Relaxed structures: MoN

One point defect at a time was put into MoN: N vacancy; Mo vacancy (site 1 of 2); C interstitial. The perfect cell has 32 atoms. Its lattice was held, and the atoms relaxed.

A neutral N vacancy in MoN (P63/mmc), 32-atom cell, relaxed in PBEsol (VASP):
{"group": "P3m1", "cell": {"a": 5.668, "c": 11.303}, "sites": [["Mo", "1b", "1/3", "2/3", 0], ["Mo", "1b", "1/3", "2/3", 0.2501], ["Mo", "1b", "1/3", "2/3", 0.4985], ["Mo", "1b", "1/3", "2/3", 0.749], ["Mo", "3d", 0.3327, 0.1664, 0.0006], ["Mo", "3d", 0.3328, 0.1664, 0.7498], ["Mo", "3d", 0.3338, 0.1669, 0.2515], ["Mo", "3d", 0.3344, 0.1672, 0.4999], ["N", "1a", 0, 0, 0.1341], ["N", "1c", "2/3", "1/3", 0.6278], ["N", "1c", "2/3", "1/3", 0.8724], ["N", "3d", 0.0022, 0.5011, 0.1282], ["N", "3d", 0.1659, 0.3318, 0.6274], ["N", "3d", 0.1666, 0.3332, 0.8706], ["N", "3d", 0.5008, 0.0016, 0.371]]}

A neutral Mo vacancy (site 1 of 2) in MoN (P63/mmc), 32-atom cell, relaxed in PBEsol (VASP):
{"group": "P-6m2", "cell": {"a": 5.668, "c": 11.303}, "sites": [["Mo", "1b", 0, 0, 0.5], ["Mo", "2g", 0, 0, 0.2353], ["Mo", "3j", 0.0028, 0.5014, 0], ["Mo", "3k", 0.5006, 0.0011, 0.5], ["Mo", "6n", 0.502, 0.004, 0.2481], ["N", "2h", "1/3", "2/3", 0.3783], ["N", "2i", "2/3", "1/3", 0.1166], ["N", "6n", 0.1672, 0.3344, 0.1241], ["N", "6n", 0.3335, 0.1668, 0.3804]]}

A neutral C interstitial in MoN (P63/mmc), 32-atom cell, relaxed in PBEsol (VASP):
{"group": "P3m1", "cell": {"a": 5.668, "c": 11.303}, "sites": [["C", "1a", 0, 0, 0.331], ["Mo", "1b", "1/3", "2/3", 0.2491], ["Mo", "1b", "1/3", "2/3", 0.4996], ["Mo", "1b", "1/3", "2/3", 0.7507], ["Mo", "1b", "1/3", "2/3", 0.9981], ["Mo", "3d", 0.3303, 0.1652, 0.7523], ["Mo", "3d", 0.3348, 0.1674, 0.9972], ["Mo", "3d", 0.3432, 0.1716, 0.2394], ["Mo", "3d", 0.3673, 0.1836, 0.5094], ["N", "1a", 0, 0, 0.1193], ["N", "1a", 0, 0, 0.4461], ["N", "1c", "2/3", "1/3", 0.6382], ["N", "1c", "2/3", "1/3", 0.8705], ["N", "3d", 0.0075, 0.5037, 0.1227], ["N", "3d", 0.1667, 0.3334, 0.8708], ["N", "3d", 0.1683, 0.3366, 0.6304], ["N", "3d", 0.5012, 0.0024, 0.3687]]}
